Relaxed structures: NiGa2O4

In NiGa2O4, one Ni atom in 4 (4-fold site) was replaced by Li, Cr or Fe. All runs used one cell of 28 atoms, in which the atoms and the lattice relaxed.

Li substituting for Ni (4-fold site) in NiGa2O4 (R3m), 1 in 4, spin-polarized, relaxed in PBE (VASP):
28
Lattice="0 -5.9417 0 0 2.9709 5.1457 -9.5894 -2.9709 -1.7152" pbc="T T T"
O -6.67 -7.353 -0.815
O -6.67 -4.53 -0.815
O -1.853 -2.971 -0.106
O -8.892 -5.942 0
Ni -5.327 -5.942 0
O -1.857 -5.942 0
O -8.958 -2.971 0.128
O -4.099 -4.577 0.788
O -4.099 -1.365 0.788
Ga -7.774 -4.427 0.874
Ga -7.774 -1.514 0.874
O -6.67 -5.942 1.63
O -6.761 -2.971 1.715
Li -4.762 -2.971 1.715
Ga -1.257 -2.971 1.715
Ga -3.03 0 1.674
O -8.958 -4.345 2.509
O -8.958 -1.597 2.509
O -1.853 -4.548 2.626
O -1.853 -1.394 2.626
Ga -7.774 -2.971 3.397
Ni -9.543 0 3.43
Ga -6.01 0 3.43
O -4.106 0 3.43
Ni -0.576 0 3.43
O -4.099 -2.971 3.569
Ga -3.03 -1.521 4.309
Ga -3.03 1.521 4.309

Fe substituting for Ni (4-fold site) in NiGa2O4 (R3m), 1 in 4, spin-polarized, relaxed in PBE (VASP):
28
Lattice="0 -5.9621 0 0 2.9811 5.1633 -9.6996 -2.9811 -1.7211" pbc="T T T"
O -6.743 -7.368 -0.812
O -6.743 -4.556 -0.812
O -1.905 -2.981 -0.088
O -9.01 -5.962 0
Ni -5.428 -5.962 0
O -1.996 -5.962 0
O -8.984 -2.981 0.136
O -4.172 -4.575 0.801
O -4.172 -1.387 0.801
Ga -7.89 -4.447 0.875
Ga -7.89 -1.515 0.875
O -6.743 -5.962 1.623
O -6.767 -2.981 1.721
Fe -4.801 -2.981 1.721
Ga -1.25 -2.981 1.721
Ga -3.031 0 1.695
O -8.984 -4.353 2.513
O -8.984 -1.609 2.513
O -1.905 -4.548 2.626
O -1.905 -1.414 2.626
Ga -7.89 -2.981 3.414
Ni -9.634 0 3.442
Ga -6.137 0 3.442
O -4.166 0 3.442
Ni -0.556 0 3.442
O -4.172 -2.981 3.562
Ga -3.031 -1.513 4.316
Ga -3.031 1.513 4.316
